Relaxed structures: V12CuGe3

One point defect at a time was put into V12CuGe3: V vacancy (site 1 of 5); V vacancy (site 5 of 5). The perfect cell has 32 atoms. Its lattice was held, and the atoms relaxed.

V12CuGe3 (Pmmm), relaxed in r2SCAN:
{"group": "Pmmm", "cell": {"a": 4.723, "b": 4.733, "c": 9.419}, "sites": [["Cu", "1f", 0.5, 0.5, 0], ["Ge", "1h", 0.5, 0.5, 0.5], ["Ge", "2q", 0, 0, 0.2505], ["V", "2m", 0, 0.255, 0], ["V", "2n", 0, 0.2496, 0.5], ["V", "2s", 0.5, 0, 0.1179], ["V", "2s", 0.5, 0, 0.3695], ["V", "4x", 0.2483, 0.5, 0.2494]]}

V12CuGe3 (Pmmm), relaxed in PBEsol:
{"group": "Pmmm", "cell": {"a": 4.689, "b": 4.702, "c": 9.364}, "sites": [["Cu", "1f", 0.5, 0.5, 0], ["Ge", "1h", 0.5, 0.5, 0.5], ["Ge", "2q", 0, 0, 0.2505], ["V", "2m", 0, 0.2551, 0], ["V", "2n", 0, 0.2469, 0.5], ["V", "2s", 0.5, 0, 0.1183], ["V", "2s", 0.5, 0, 0.3698], ["V", "4x", 0.2476, 0.5, 0.2487]]}

A neutral V vacancy (site 1 of 5) in V12CuGe3 (Pmmm), 32-atom cell, relaxed in r2SCAN:
{"group": "Fmm2", "cell": {"a": 9.445, "b": 18.838, "c": 9.466}, "sites": [["Cu", "8d", 0.2422, 0, 0.7521], ["Ge", "8b", 0.25, 0.25, 0.2479], ["Ge", "8c", 0, 0.1224, 0.4965], ["Ge", "8c", 0, 0.1282, 0.0021], ["V", "4a", 0, 0, 0.3567], ["V", "4a", 0, 0, 0.6284], ["V", "4a", 0, 0, 0.9011], ["V", "8c", 0, 0.2475, 0.6225], ["V", "8c", 0, 0.2483, 0.3744], ["V", "16e", 0.1226, 0.1244, 0.7516], ["V", "16e", 0.129, 0.1242, 0.2498], ["V", "16e", 0.246, 0.0588, 0.5002], ["V", "16e", 0.247, 0.1846, 0.4972]]}

A neutral V vacancy (site 1 of 5) in V12CuGe3 (Pmmm), 32-atom cell, relaxed in PBEsol:
{"group": "Fmm2", "cell": {"a": 9.377, "b": 18.729, "c": 9.405}, "sites": [["Cu", "8d", 0.2424, 0, 0.7518], ["Ge", "8b", 0.25, 0.25, 0.2484], ["Ge", "8c", 0, 0.1222, 0.4968], ["Ge", "8c", 0, 0.128, 0.002], ["V", "4a", 0, 0, 0.355], ["V", "4a", 0, 0, 0.6295], ["V", "4a", 0, 0, 0.9004], ["V", "8c", 0, 0.2476, 0.622], ["V", "8c", 0, 0.248, 0.3755], ["V", "16e", 0.1223, 0.124, 0.7514], ["V", "16e", 0.128, 0.1238, 0.2498], ["V", "16e", 0.246, 0.0587, 0.4995], ["V", "16e", 0.247, 0.1846, 0.4979]]}

A neutral V vacancy (site 5 of 5) in V12CuGe3 (Pmmm), 32-atom cell, relaxed in r2SCAN:
31
Lattice="-4.7227 4.7329 0 -4.7227 -4.7329 0 4.7227 0 9.4189" pbc="T T T"
Cu -7.052 -2.366 0.027
V -4.752 1.25 0.017
V -4.752 3.483 0.017
V -7.092 -0.042 1.147
V -2.37 0.042 1.147
V -5.727 -2.366 2.314
V -1.356 -2.366 2.327
V -3.55 2.366 2.329
Ge -0.029 -0.06 2.36
Ge -4.752 0.06 2.36
V -7.096 -0.033 3.484
V -2.374 0.033 3.484
Ge -2.368 -2.366 4.75
V -4.73 -1.154 4.73
V -0.007 -1.18 4.704
V -4.73 1.18 4.704
V -0.007 1.154 4.73
Ge -2.343 2.366 4.668
V -2.338 0.021 5.903
V 2.384 -0.021 5.903
V -3.542 2.366 7.036
V -1.18 2.366 7.041
V -1.146 -2.366 7.088
Ge -4.706 -0.01 7.065
Ge 0.017 0.01 7.065
V 1.198 2.366 7.118
V -2.331 -0.031 8.321
V 2.391 0.031 8.321
V 0.002 -3.559 9.41
Cu 2.325 -2.366 9.384
V 0.002 -1.173 9.41

A neutral V vacancy (site 5 of 5) in V12CuGe3 (Pmmm), 32-atom cell, relaxed in PBEsol:
31
Lattice="-4.6886 4.7023 0 -4.6886 -4.7023 0 4.6886 0 9.3645" pbc="T T T"
Cu -7.004 -2.351 0.028
V -4.714 1.237 0.019
V -4.714 3.465 0.019
V -7.038 -0.037 1.14
V -2.349 0.037 1.14
V -5.687 -2.351 2.306
V -1.345 -2.351 2.311
Ge -0.023 -0.054 2.345
Ge -4.712 0.054 2.345
V -3.528 2.351 2.314
V -7.037 -0.035 3.466
V -2.349 0.035 3.466
Ge -2.331 2.351 4.643
Ge -2.347 -2.351 4.719
V -4.697 -1.15 4.7
V -0.006 -1.168 4.672
V -4.695 1.168 4.672
V -0.008 1.15 4.7
V -2.327 0.018 5.869
V 2.362 -0.018 5.869
Ge -4.675 -0.009 7.024
Ge 0.014 0.009 7.024
V -3.517 2.351 7.002
V -1.17 2.351 7
V -1.14 -2.351 7.051
V 1.19 2.351 7.077
V -2.321 -0.03 8.27
V 2.368 0.03 8.27
Cu 2.311 -2.351 9.33
V 0 -3.531 9.357
V 0 -1.172 9.357
